Relaxed structures: Ca3Ga

In Ca3Ga, every Ga atom was replaced by Al or In. Each began in the structure of Ca3Ga, and the atoms and the lattice relaxed within its symmetry.

Ca3Ga (Fm-3m), unstable to distortion according to a learned potential, relaxed in revTPSS (VASP):
{"group": "Fm-3m", "cell": {"a": 7.833}, "sites": [["Ca", "4b", 0, 0, 0.5], ["Ca", "8c", 0.25, 0.25, 0.25], ["Ga", "4a", 0, 0, 0]]}

Ca3Al (Fm-3m), unstable to distortion according to a learned potential, relaxed in PBEsol (VASP):
{"group": "Fm-3m", "cell": {"a": 7.835}, "sites": [["Al", "4a", 0, 0, 0], ["Ca", "4b", 0, 0, 0.5], ["Ca", "8c", 0.25, 0.25, 0.25]]}

Ca3Al (Fm-3m), unstable to distortion according to a learned potential, relaxed in revTPSS (VASP):
{"group": "Fm-3m", "cell": {"a": 7.907}, "sites": [["Al", "4a", 0, 0, 0], ["Ca", "4b", 0, 0, 0.5], ["Ca", "8c", 0.25, 0.25, 0.25]]}

Ca3Al (Fm-3m), unstable to distortion according to a learned potential, relaxed in LDA (CP2K):
{"group": "Fm-3m", "cell": {"a": 7.787}, "sites": [["Al", "4a", 0, 0, 0], ["Ca", "4b", 0, 0, 0.5], ["Ca", "8c", 0.25, 0.25, 0.25]]}

Ca3In (Fm-3m), unstable to distortion according to a learned potential, relaxed in r2SCAN (VASP):
{"group": "Fm-3m", "cell": {"a": 8.05}, "sites": [["Ca", "4b", 0, 0, 0.5], ["Ca", "8c", 0.25, 0.25, 0.25], ["In", "4a", 0, 0, 0]]}

Ca3In (Fm-3m), unstable to distortion according to a learned potential, relaxed in revTPSS (VASP):
{"group": "Fm-3m", "cell": {"a": 8.007}, "sites": [["Ca", "4b", 0, 0, 0.5], ["Ca", "8c", 0.25, 0.25, 0.25], ["In", "4a", 0, 0, 0]]}

Ca3In (Fm-3m), unstable to distortion according to a learned potential, relaxed in LDA (CP2K):
{"group": "Fm-3m", "cell": {"a": 7.83}, "sites": [["Ca", "4b", 0, 0, 0.5], ["Ca", "8c", 0.25, 0.25, 0.25], ["In", "4a", 0, 0, 0]]}
